Relaxed structures: Au2Al

In Au2Al, one Al atom in 9 was replaced by Mg or Ag. All runs used one cell of 27 atoms, in which the atoms and the lattice relaxed.

Mg substituting for Al in Au2Al (I4/mmm), 1 in 9, relaxed in r2SCAN:
{"group": "I4/mmm", "cell": {"a": 9.988, "c": 8.919}, "sites": [["Al", "8h", 0.1655, 0.1655, 0.5], ["Al", "8i", 0, 0.3299, 0], ["Au", "4e", 0, 0, 0.343], ["Au", "16m", 0.1692, 0.1692, 0.1557], ["Au", "16n", 0, 0.3339, 0.3452], ["Mg", "2a", 0, 0, 0]]}

Mg substituting for Al in Au2Al (I4/mmm), 1 in 9, relaxed in PBEsol:
{"group": "I4/mmm", "cell": {"a": 9.952, "c": 8.845}, "sites": [["Al", "8h", 0.1657, 0.1657, 0.5], ["Al", "8i", 0, 0.3299, 0], ["Au", "4e", 0, 0, 0.3425], ["Au", "16m", 0.1691, 0.1691, 0.1565], ["Au", "16n", 0, 0.334, 0.3445], ["Mg", "2a", 0, 0, 0]]}

Mg substituting for Al in Au2Al (I4/mmm), 1 in 9, relaxed in HSE06:
{"group": "I4/mmm", "cell": {"a": 9.967, "c": 8.97}, "sites": [["Al", "8h", 0.1656, 0.1656, 0.5], ["Al", "8i", 0, 0.3297, 0], ["Au", "4e", 0, 0, 0.3433], ["Au", "16m", 0.1694, 0.1694, 0.1555], ["Au", "16n", 0, 0.3338, 0.3455], ["Mg", "2a", 0, 0, 0]]}

Mg substituting for Al in Au2Al (I4/mmm), 1 in 9, relaxed in HSEsol:
{"group": "I4/mmm", "cell": {"a": 9.891, "c": 8.871}, "sites": [["Al", "8h", 0.1657, 0.1657, 0.5], ["Al", "8i", 0, 0.3299, 0], ["Au", "4e", 0, 0, 0.3429], ["Au", "16m", 0.1692, 0.1692, 0.1561], ["Au", "16n", 0, 0.3338, 0.3449], ["Mg", "2a", 0, 0, 0]]}

Ag substituting for Al in Au2Al (I4/mmm), 1 in 9, relaxed in r2SCAN:
{"group": "I4/mmm", "cell": {"a": 9.954, "c": 9.012}, "sites": [["Ag", "2a", 0, 0, 0], ["Al", "8h", 0.1645, 0.1645, 0.5], ["Al", "8i", 0, 0.3294, 0], ["Au", "4e", 0, 0, 0.3435], ["Au", "16m", 0.1716, 0.1716, 0.1556], ["Au", "16n", 0, 0.3342, 0.3462]]}

Ag substituting for Al in Au2Al (I4/mmm), 1 in 9, relaxed in PBEsol:
{"group": "I4/mmm", "cell": {"a": 9.913, "c": 8.931}, "sites": [["Ag", "2a", 0, 0, 0], ["Al", "8h", 0.165, 0.165, 0.5], ["Al", "8i", 0, 0.329, 0], ["Au", "4e", 0, 0, 0.3432], ["Au", "16m", 0.1709, 0.1709, 0.1567], ["Au", "16n", 0, 0.3345, 0.3456]]}

Ag substituting for Al in Au2Al (I4/mmm), 1 in 9, relaxed in HSE06:
{"group": "I4/mmm", "cell": {"a": 9.904, "c": 9.112}, "sites": [["Ag", "2a", 0, 0, 0], ["Al", "8h", 0.1645, 0.1645, 0.5], ["Al", "8i", 0, 0.3283, 0], ["Au", "4e", 0, 0, 0.344], ["Au", "16m", 0.1719, 0.1719, 0.1554], ["Au", "16n", 0, 0.3347, 0.3471]]}

Ag substituting for Al in Au2Al (I4/mmm), 1 in 9, relaxed in HSEsol:
{"group": "I4/mmm", "cell": {"a": 9.838, "c": 8.986}, "sites": [["Ag", "2a", 0, 0, 0], ["Al", "8h", 0.1648, 0.1648, 0.5], ["Al", "8i", 0, 0.3286, 0], ["Au", "4e", 0, 0, 0.3436], ["Au", "16m", 0.1712, 0.1712, 0.1563], ["Au", "16n", 0, 0.3347, 0.3463]]}
